Hexagonal Co2OS from first principles

The starting structure is that of TiS (P6_3/mmc), with half of the S replaced by O and Ti replaced by Co in one ordered arrangement.

Method
We optimised the atoms and lattice with plane-wave PBEsol in VASP, keeping the symmetry. For comparison we relaxed it with the machine-learned potential PET-OMat-S, r2SCAN (VASP) and PBE (Quantum ESPRESSO).

Computing times, on virtual CPUs of a shared server
Method | k-points | One run
PBEsol (VASP) | 15×15×8 | not given
PBE (Quantum ESPRESSO) | 15×15×8 | 1.9 min on 1 CPU
r2SCAN (VASP) | 15×15×8 | not given
PET-OMat-S | n/a | under 1 s on 1 CPU
One run is the wall time to compute the 4-atom cell from scratch, at fixed geometry with those k-points, plus any analysis of its bands, orbitals and charges, which differs between methods.

The density of states is a broadened average over interpolated bands, and can be 20% or more from the value at the Fermi level itself. The orbitals' densities at the program's own Fermi level add up to more than the PBEsol density of states. Two such values in three are over 10% too low, and some by half. The properties listed below are for a state with no moment on Co. The formation energy's elemental references include the S8 molecule. The Fermi velocity is from interpolated bands, which at times puts it 10 to 20% too low.

Structure
data_Co2OS
_symmetry_space_group_name_H-M 'P-6m2'
_symmetry_Int_Tables_number 187
_cell_length_a 3.034
_cell_length_b 3.034
_cell_length_c 5.02
_cell_angle_alpha 90
_cell_angle_beta 90
_cell_angle_gamma 120
loop_
_atom_site_label
_atom_site_fract_x
_atom_site_fract_y
_atom_site_fract_z
O1 0.3333 0.6667 0.5
S1 0 0 0
Co1 0.6667 0.3333 0.2482

Properties
Property | PBEsol | PET-OMat-S | r2SCAN | PBE
Formation energy (eV/atom) | −0.479 | n/a | n/a | n/a
Volume per atom (Å³) | 10.00 | 12.61 | 10.25 | 10.45
Density of states at E_F (states/eV per atom) | 0.62 | n/a | 0.47 | 0.63
Highest phonon at Γ (cm⁻¹) | 430 | 360 | 415 | n/a
Mean Fermi velocity (10⁵ m/s) | 1.9 | n/a | 2.2 | 1.9

It has no band gap in PBEsol, and the states at the Fermi level are mainly Co d. Local-orbital BLYP in the program SIESTA disagrees on the density of states at E_F, giving 0.81 states/eV per atom.

Stability
At 0 K, PBEsol finds it unstable against strain, though local-orbital BLYP in the program SIESTA finds no imaginary vibration at the zone centre.